Computed properties of SnPb3Ge4 (Amm2)

SnPb3Ge4 was derived from SnSi3Ge4 (Amm2; itself made from SiGe by substitution) by replacing Si by Pb.

Method
The geometry is from PBE (our DFT code, 420 eV cutoff) under symmetry constraints. Values from the machine-learned potential PET-MAD-S 1.6, r2SCAN (our DFT code) and LDA (VASP) follow a separate relaxation.

Computing times, on virtual CPUs of a shared Intel Xeon (Granite Rapids) server
Method | k-points | One run
PBE (our DFT code) | 10×6×6 | 4.7 min on 2 CPUs
LDA (VASP) | 10×6×6 | not given
r2SCAN (our DFT code) | 10×6×6 | 2.5 min on 2 CPUs
PET-MAD-S 1.6 | n/a | under 1 s on 1 CPU
One run is the wall time to compute the 8-atom cell from scratch, at fixed geometry with those k-points, plus any analysis of its bands, orbitals and charges, which differs between methods.

The density of states is a broadened average over interpolated bands, and can be 20% or more from the value at the Fermi level itself.

Structure
data_SnPb3Ge4
_symmetry_space_group_name_H-M 'Amm2'
_symmetry_Int_Tables_number 38
_cell_length_a 4.513
_cell_length_b 9.033
_cell_length_c 12.792
_cell_angle_alpha 90
_cell_angle_beta 90
_cell_angle_gamma 90
loop_
_atom_site_label
_atom_site_fract_x
_atom_site_fract_y
_atom_site_fract_z
Pb1 0 0.2497 0.25
Pb2 0.5 0 0.4999
Ge1 0.5 0.2545 0.3771
Ge2 0 0 0.6253
Ge3 0 0 0.1207
Sn1 0.5 0 0.9999

Properties
Property | PBE | PET-MAD-S 1.6 | r2SCAN | LDA
Formation energy (eV/atom) | 0.199 | 0.183 | n/a | 0.228
Volume per atom (Å³) | 32.60 | 31.44 | 31.12 | 30.43
Bulk modulus (GPa) | n/a | 46 | n/a | n/a
Density of states within 0.4 eV of E_F (states/eV per atom) | 0.18 | n/a | 0.12 | 0.15

It has no band gap in PBE, and the states at the Fermi level are mainly Ge p and Pb p.

Stability
At 0 K, PBE finds no imaginary vibration at the zone centre. In PBE it is unstable against its elements.